Relaxed structures: Co3AgCu4

In Co3AgCu4, every Co atom was replaced by Ni, Ru, Rh or Pt. Each began in the structure of Co3AgCu4, and the atoms and the lattice relaxed within its symmetry.

Ru3AgCu4 (P2/m), held on the lattice of Co3AgCu4, relaxed in PBEsol (VASP):
{"group": "P2/m", "cell": {"a": 5.213, "b": 2.541, "c": 7.077, "beta": 91.27}, "sites": [["Ag", "1e", 0.5, 0.5, 0], ["Cu", "1f", 0, 0.5, 0.5], ["Cu", "1h", 0.5, 0.5, 0.5], ["Cu", "2m", 0.2556, 0, 0.7338], ["Ru", "1b", 0, 0.5, 0], ["Ru", "2m", 0.2354, 0, 0.2622]]}
